Relaxed structures: Ag3Bi2PS6

In Ag3Bi2PS6, every Ag atom was replaced by Na, Cu or Au. Each began in the structure of Ag3Bi2PS6, and the atoms and the lattice relaxed within its symmetry.

Ag3Bi2PS6 (P-3m1), unstable to distortion according to a learned potential, relaxed in PBEsol (SIESTA):
{"group": "P-3m1", "cell": {"a": 3.868, "c": 18.551}, "sites": [["Ag", "1b", 0, 0, 0.5], ["Ag", "2d", "1/3", "2/3", 0.1474], ["Bi", "2d", "1/3", "2/3", 0.6752], ["P", "1a", 0, 0, 0], ["S", "2c", 0, 0, 0.2312], ["S", "2d", "1/3", "2/3", 0.4186], ["S", "2d", "1/3", "2/3", 0.931]]}

Na3Bi2PS6 (P-3m1), unstable to distortion according to a learned potential, relaxed in PBEsol (SIESTA):
{"group": "P-3m1", "cell": {"a": 3.901, "c": 20.11}, "sites": [["Bi", "2d", "1/3", "2/3", 0.6728], ["Na", "1b", 0, 0, 0.5], ["Na", "2d", "1/3", "2/3", 0.1546], ["P", "1a", 0, 0, 0], ["S", "2c", 0, 0, 0.2433], ["S", "2d", "1/3", "2/3", 0.4112], ["S", "2d", "1/3", "2/3", 0.937]]}

Cu3Bi2PS6 (P-3m1), unstable to distortion according to a learned potential, relaxed in PBEsol (SIESTA):
{"group": "P-3m1", "cell": {"a": 3.727, "c": 17.74}, "sites": [["Bi", "2d", "1/3", "2/3", 0.676], ["Cu", "1b", 0, 0, 0.5], ["Cu", "2d", "1/3", "2/3", 0.1465], ["P", "1a", 0, 0, 0], ["S", "2c", 0, 0, 0.2187], ["S", "2d", "1/3", "2/3", 0.4286], ["S", "2d", "1/3", "2/3", 0.9248]]}

Au3Bi2PS6 (P-3m1), unstable to distortion according to a learned potential, relaxed in PBEsol (SIESTA):
{"group": "P-3m1", "cell": {"a": 3.868, "c": 18.255}, "sites": [["Au", "1b", 0, 0, 0.5], ["Au", "2d", "1/3", "2/3", 0.1454], ["Bi", "2d", "1/3", "2/3", 0.676], ["P", "1a", 0, 0, 0], ["S", "2c", 0, 0, 0.2273], ["S", "2d", "1/3", "2/3", 0.4211], ["S", "2d", "1/3", "2/3", 0.9298]]}

Au3Bi2PS6 (P-3m1), held on the lattice of Ag3Bi2PS6, relaxed in PBE (VASP):
{"group": "P-3m1", "cell": {"a": 3.903, "c": 19.033}, "sites": [["Au", "1b", 0, 0, 0.5], ["Au", "2d", "1/3", "2/3", 0.1455], ["Bi", "2d", "1/3", "2/3", 0.6753], ["P", "1a", 0, 0, 0], ["S", "2c", 0, 0, 0.2315], ["S", "2d", "1/3", "2/3", 0.4188], ["S", "2d", "1/3", "2/3", 0.9298]]}

Au3Bi2PS6 (P-3m1), held on the lattice of Ag3Bi2PS6, relaxed in PBEsol (SIESTA):
{"group": "P-3m1", "cell": {"a": 3.868, "c": 18.551}, "sites": [["Au", "1b", 0, 0, 0.5], ["Au", "2d", "1/3", "2/3", 0.1455], ["Bi", "2d", "1/3", "2/3", 0.6758], ["P", "1a", 0, 0, 0], ["S", "2c", 0, 0, 0.2277], ["S", "2d", "1/3", "2/3", 0.4209], ["S", "2d", "1/3", "2/3", 0.9298]]}
